Hg8Se3STe4 (P3m1)

Hg8Se3STe4 was built from Zn2SeTe (P3m1; itself made from ZnTe by substitution) by replacing Zn by Hg, then replacing 25% of the Se by S in an ordered pattern.

How was it computed?
We optimised the atoms and lattice with plane-wave LDA in VASP, keeping the symmetry. For comparison we relaxed it with the machine-learned potential PET-OMat-S.

Computing times, on virtual CPUs of a shared server
Method | k-points | One run
LDA (VASP) | 3×3×3 | 3.1 min on 2 CPUs
PET-OMat-S | n/a | under 1 s on 1 CPU
One run is the wall time to compute the 16-atom cell from scratch, at fixed geometry with those k-points, plus any analysis of its bands, orbitals and charges, which differs between methods.

The formation energy's elemental references include the S8 molecule.

What does the calculation predict?
Property | LDA | PET-OMat-S
Formation energy (eV/atom) | −0.142 | −0.150
Volume per atom (Å³) | 30.44 | 33.37
Bulk modulus (GPa) | n/a | 36

It has no band gap in LDA.

What is known of its stability?
At 0 K, PET-OMat-S finds no imaginary vibration in a supercell of 32 atoms.

Where are the atoms?
The crystal is trigonal (P3m1). Its primitive cell in POSCAR format:
Hg8Se3STe4
1.0
0 0 7.2343
8.8174 0 0
-4.4087 7.6361 0
Hg S Se Te
8 1 3 4
Direct
0.0323 0.1667 0.3333
0.0123 0.1675 0.8338
0.0123 0.6662 0.3325
0.0123 0.6662 0.8338
0.4851 0.329 0.171
0.4851 0.329 0.658
0.4851 0.842 0.171
0.4823 0.8333 0.6667
0.3806 0.1667 0.3333
0.3762 0.1685 0.8343
0.3762 0.6657 0.3315
0.3762 0.6657 0.8343
0.8717 0.3311 0.1689
0.8717 0.3311 0.6622
0.8717 0.8378 0.1689
0.8688 0.8333 0.6667